Relaxed structures: MnN

Biaxial strain was applied to MnN in the (0001) plane. Positive strain is tensile. The atoms and the rest of the lattice relaxed, so that the only stress is the imposed one.

MnN (P63mc), -1% biaxial strain in the (0001) plane, spin-polarized, relaxed in PBEsol (VASP):
{"group": "P6_3mc", "cell": {"a": 2.884, "c": 5.228}, "sites": [["Mn", "2b", "1/3", "2/3", 0.4865], ["N", "2b", "1/3", "2/3", 0.1355]]}

MnN (P63mc), +1% biaxial strain in the (0001) plane, spin-polarized, relaxed in PBEsol (VASP):
{"group": "P6_3mc", "cell": {"a": 2.943, "c": 5.115}, "sites": [["Mn", "2b", "1/3", "2/3", 0.49], ["N", "2b", "1/3", "2/3", 0.132]]}

MnN (P63mc), +2% biaxial strain in the (0001) plane, spin-polarized, relaxed in PBEsol (VASP):
{"group": "P6_3mc", "cell": {"a": 2.972, "c": 5.052}, "sites": [["Mn", "2b", "1/3", "2/3", 0.4921], ["N", "2b", "1/3", "2/3", 0.1299]]}

MnN (P63mc), +2% biaxial strain in the (0001) plane, other dimensions held, spin-polarized, relaxed in PBEsol (VASP):
{"group": "P6_3mc", "cell": {"a": 2.972, "c": 5.172}, "sites": [["Mn", "2b", "1/3", "2/3", 0.4902], ["N", "2b", "1/3", "2/3", 0.1318]]}
